Relaxed structures: Cs2AgSbCl6

In Cs2AgSbCl6, every Sb atom was replaced by Sc, As or Bi. Each began in the structure of Cs2AgSbCl6, and the atoms and the lattice relaxed within its symmetry.

Cs2AgSbCl6 (Fm-3m), relaxed in PBE (Quantum ESPRESSO):
{"group": "Fm-3m", "cell": {"a": 10.844}, "sites": [["Ag", "4b", 0, 0, 0.5], ["Cl", "24e", 0, 0, 0.2469], ["Cs", "8c", 0.25, 0.25, 0.25], ["Sb", "4a", 0, 0, 0]]}

Cs2AgScCl6 (Fm-3m), relaxed in PBE (Quantum ESPRESSO):
{"group": "Fm-3m", "cell": {"a": 10.591}, "sites": [["Ag", "4b", 0, 0, 0.5], ["Cl", "24e", 0, 0, 0.2371], ["Cs", "8c", 0.25, 0.25, 0.25], ["Sc", "4a", 0, 0, 0]]}

Cs2AgScCl6 (Fm-3m), relaxed in LAK (VASP):
{"group": "Fm-3m", "cell": {"a": 10.542}, "sites": [["Ag", "4b", 0, 0, 0.5], ["Cl", "24e", 0, 0, 0.2375], ["Cs", "8c", 0.25, 0.25, 0.25], ["Sc", "4a", 0, 0, 0]]}

Cs2AgAsCl6 (Fm-3m), unstable to distortion according to a learned potential, relaxed in PBE (Quantum ESPRESSO):
{"group": "Fm-3m", "cell": {"a": 10.571}, "sites": [["Ag", "4b", 0, 0, 0.5], ["As", "4a", 0, 0, 0], ["Cl", "24e", 0, 0, 0.2399], ["Cs", "8c", 0.25, 0.25, 0.25]]}

Cs2AgAsCl6 (Fm-3m), unstable to distortion according to a learned potential, relaxed in LAK (VASP):
{"group": "Fm-3m", "cell": {"a": 10.53}, "sites": [["Ag", "4b", 0, 0, 0.5], ["As", "4a", 0, 0, 0], ["Cl", "24e", 0, 0, 0.24], ["Cs", "8c", 0.25, 0.25, 0.25]]}

Cs2AgBiCl6 (Fm-3m), relaxed in PBE (Quantum ESPRESSO):
{"group": "Fm-3m", "cell": {"a": 10.948}, "sites": [["Ag", "4b", 0, 0, 0.5], ["Bi", "4a", 0, 0, 0], ["Cl", "24e", 0, 0, 0.2495], ["Cs", "8c", 0.25, 0.25, 0.25]]}

Cs2AgBiCl6 (Fm-3m), relaxed in LAK (VASP):
{"group": "Fm-3m", "cell": {"a": 10.891}, "sites": [["Ag", "4b", 0, 0, 0.5], ["Bi", "4a", 0, 0, 0], ["Cl", "24e", 0, 0, 0.2496], ["Cs", "8c", 0.25, 0.25, 0.25]]}

Cs2AgAsCl6 (Fm-3m), held on the lattice of Cs2AgSbCl6, relaxed in PBE (Quantum ESPRESSO):
{"group": "Fm-3m", "cell": {"a": 10.845}, "sites": [["Ag", "4b", 0, 0, 0.5], ["As", "4a", 0, 0, 0], ["Cl", "24e", 0, 0, 0.2365], ["Cs", "8c", 0.25, 0.25, 0.25]]}

Cs2AgAsCl6 (Fm-3m), held on the lattice of Cs2AgSbCl6, relaxed in LAK (VASP):
{"group": "Fm-3m", "cell": {"a": 10.792}, "sites": [["Ag", "4b", 0, 0, 0.5], ["As", "4a", 0, 0, 0], ["Cl", "24e", 0, 0, 0.2372], ["Cs", "8c", 0.25, 0.25, 0.25]]}
